Relaxed structures: SrHfO3

The amount of Mg in SrHfO3 was varied, by putting it in place of one Sr atom (4-fold site) in cells of 40 and 20 atoms. In each cell the atoms and the lattice relaxed.

SrHfO3 (Cmcm), relaxed in SCAN+rVV10 (VASP):
{"group": "Cmcm", "cell": {"a": 8.077, "b": 8.191, "c": 8.106}, "sites": [["Hf", "8d", 0.25, 0.25, 0], ["O", "8e", 0.2219, 0, 0], ["O", "8f", 0, 0.2759, 0.5446], ["O", "8g", 0.2044, 0.253, 0.25], ["Sr", "4c", 0, 0.0054, 0.75], ["Sr", "4c", 0, 0.4922, 0.25]]}

Mg substituting for Sr (4-fold site) in SrHfO3 (Cmcm), 12.5% Mg, relaxed in HSE06 (our DFT code):
{"group": "Imm2", "cell": {"a": 8.074, "b": 16.281, "c": 8.139}, "sites": [["Hf", "8e", 0.2479, 0.1234, 0.7447], ["Hf", "8e", 0.2497, 0.1243, 0.2559], ["Mg", "2a", 0, 0, 0.494], ["O", "4c", 0.1858, 0, 0.301], ["O", "4c", 0.2003, 0.5, 0.2414], ["O", "4d", 0, 0.0947, 0.6792], ["O", "4d", 0, 0.1522, 0.2772], ["O", "4d", 0, 0.3557, 0.288], ["O", "4d", 0, 0.402, 0.7129], ["O", "8e", 0.2001, 0.3671, 0], ["O", "8e", 0.2013, 0.2496, 0.7467], ["O", "8e", 0.2103, 0.117, 0.9998], ["Sr", "2a", 0, 0, 0.0069], ["Sr", "2b", 0, 0.5, 0.4773], ["Sr", "2b", 0, 0.5, 0.9907], ["Sr", "4d", 0, 0.2486, 0.013], ["Sr", "4d", 0, 0.2512, 0.5088]]}

Mg substituting for Sr (4-fold site) in SrHfO3 (Cmcm), 12.5% Mg, relaxed in PBEsol (our DFT code):
{"group": "Imm2", "cell": {"a": 8.035, "b": 16.215, "c": 8.117}, "sites": [["Hf", "8e", 0.2477, 0.1235, 0.255], ["Hf", "8e", 0.2498, 0.3758, 0.2442], ["Mg", "2a", 0, 0, 0.506], ["O", "4c", 0.185, 0, 0.6994], ["O", "4c", 0.1987, 0.5, 0.7593], ["O", "4d", 0, 0.0946, 0.3217], ["O", "4d", 0, 0.1528, 0.7231], ["O", "4d", 0, 0.3548, 0.7115], ["O", "4d", 0, 0.4028, 0.2883], ["O", "8e", 0.1987, 0.3671, 0], ["O", "8e", 0.1995, 0.2497, 0.2528], ["O", "8e", 0.2099, 0.1169, 0.0002], ["Sr", "2a", 0, 0, 0.9906], ["Sr", "2b", 0, 0.5, 0.0095], ["Sr", "2b", 0, 0.5, 0.5235], ["Sr", "4d", 0, 0.2483, 0.9867], ["Sr", "4d", 0, 0.251, 0.4909]]}

Mg substituting for Sr (4-fold site) in SrHfO3 (Cmcm), 12.5% Mg, relaxed in r2SCAN (our DFT code):
{"group": "Imm2", "cell": {"a": 8.07, "b": 16.281, "c": 8.143}, "sites": [["Hf", "8e", 0.2479, 0.1235, 0.2554], ["Hf", "8e", 0.2497, 0.1242, 0.7441], ["Mg", "2a", 0, 0, 0.5058], ["O", "4c", 0.1858, 0, 0.6988], ["O", "4c", 0.2007, 0.5, 0.7587], ["O", "4d", 0, 0.0946, 0.3203], ["O", "4d", 0, 0.1521, 0.7233], ["O", "4d", 0, 0.3557, 0.7128], ["O", "4d", 0, 0.402, 0.2867], ["O", "8e", 0.2005, 0.3671, 0], ["O", "8e", 0.2014, 0.2497, 0.2527], ["O", "8e", 0.2111, 0.1171, 0.0002], ["Sr", "2a", 0, 0, 0.9949], ["Sr", "2b", 0, 0.5, 0.0096], ["Sr", "2b", 0, 0.5, 0.5227], ["Sr", "4d", 0, 0.2483, 0.987], ["Sr", "4d", 0, 0.2514, 0.4913]]}

Mg substituting for Sr (4-fold site) in SrHfO3 (Cmcm), 12.5% Mg, relaxed in SCAN+rVV10 (VASP):
{"group": "Imm2", "cell": {"a": 8.013, "b": 16.168, "c": 8.092}, "sites": [["Hf", "8e", 0.2478, 0.1236, 0.7445], ["Hf", "8e", 0.2494, 0.124, 0.256], ["Mg", "2a", 0, 0, 0.4945], ["O", "4c", 0.1862, 0, 0.301], ["O", "4c", 0.2026, 0.5, 0.2415], ["O", "4d", 0, 0.0946, 0.6814], ["O", "4d", 0, 0.1514, 0.2755], ["O", "4d", 0, 0.3563, 0.2846], ["O", "4d", 0, 0.4015, 0.715], ["O", "8e", 0.2028, 0.2497, 0.7482], ["O", "8e", 0.2029, 0.3672, 0], ["O", "8e", 0.2132, 0.1174, 0.9998], ["Sr", "2a", 0, 0, 0.0019], ["Sr", "2b", 0, 0.5, 0.478], ["Sr", "2b", 0, 0.5, 0.9905], ["Sr", "4d", 0, 0.2482, 0.013], ["Sr", "4d", 0, 0.2517, 0.5083]]}

Mg substituting for Sr (4-fold site) in SrHfO3 (Cmcm), 25% Mg, relaxed in HSE06 (our DFT code):
{"group": "Amm2", "cell": {"a": 8.125, "b": 8.018, "c": 8.035}, "sites": [["Hf", "8f", 0.2459, 0.2495, 0.7499], ["Mg", "2a", 0, 0, 0.4799], ["O", "4c", 0.1812, 0, 0.6791], ["O", "4c", 0.298, 0, 0.2857], ["O", "4d", 0, 0.1846, 0.2893], ["O", "4e", 0.5, 0.201, 0.747], ["O", "8f", 0.2504, 0.1952, 0.9994], ["Sr", "2a", 0, 0, 0.9946], ["Sr", "2b", 0.5, 0, 0.0175], ["Sr", "2b", 0.5, 0, 0.5086]]}

Mg substituting for Sr (4-fold site) in SrHfO3 (Cmcm), 25% Mg, relaxed in PBEsol (our DFT code):
{"group": "Amm2", "cell": {"a": 8.093, "b": 7.978, "c": 8.022}, "sites": [["Hf", "8f", 0.246, 0.2489, 0.7499], ["Mg", "2a", 0, 0, 0.4803], ["O", "4c", 0.1808, 0, 0.6784], ["O", "4c", 0.2993, 0, 0.2853], ["O", "4d", 0, 0.1842, 0.2884], ["O", "4e", 0.5, 0.1994, 0.7479], ["O", "8f", 0.2505, 0.1947, 0.9995], ["Sr", "2a", 0, 0, 0.9958], ["Sr", "2b", 0.5, 0, 0.0178], ["Sr", "2b", 0.5, 0, 0.5088]]}

Mg substituting for Sr (4-fold site) in SrHfO3 (Cmcm), 25% Mg, relaxed in r2SCAN (our DFT code):
{"group": "Amm2", "cell": {"a": 8.128, "b": 8.012, "c": 8.039}, "sites": [["Hf", "8f", 0.2458, 0.2493, 0.7499], ["Mg", "2a", 0, 0, 0.48], ["O", "4c", 0.181, 0, 0.679], ["O", "4c", 0.2976, 0, 0.2851], ["O", "4d", 0, 0.1848, 0.2892], ["O", "4e", 0.5, 0.2012, 0.7477], ["O", "8f", 0.2506, 0.1956, 0.9994], ["Sr", "2a", 0, 0, 0.9945], ["Sr", "2b", 0.5, 0, 0.0177], ["Sr", "2b", 0.5, 0, 0.5085]]}

Mg substituting for Sr (4-fold site) in SrHfO3 (Cmcm), 25% Mg, relaxed in SCAN+rVV10 (VASP):
{"group": "Amm2", "cell": {"a": 8.075, "b": 7.949, "c": 7.988}, "sites": [["Hf", "8f", 0.2457, 0.2489, 0.75], ["Mg", "2a", 0, 0, 0.4794], ["O", "4c", 0.1808, 0, 0.6797], ["O", "4c", 0.2954, 0, 0.2838], ["O", "4d", 0, 0.186, 0.2889], ["O", "4e", 0.5, 0.2024, 0.7486], ["O", "8f", 0.251, 0.1975, 0.9995], ["Sr", "2a", 0, 0, 0.9948], ["Sr", "2b", 0.5, 0, 0.0182], ["Sr", "2b", 0.5, 0, 0.5075]]}
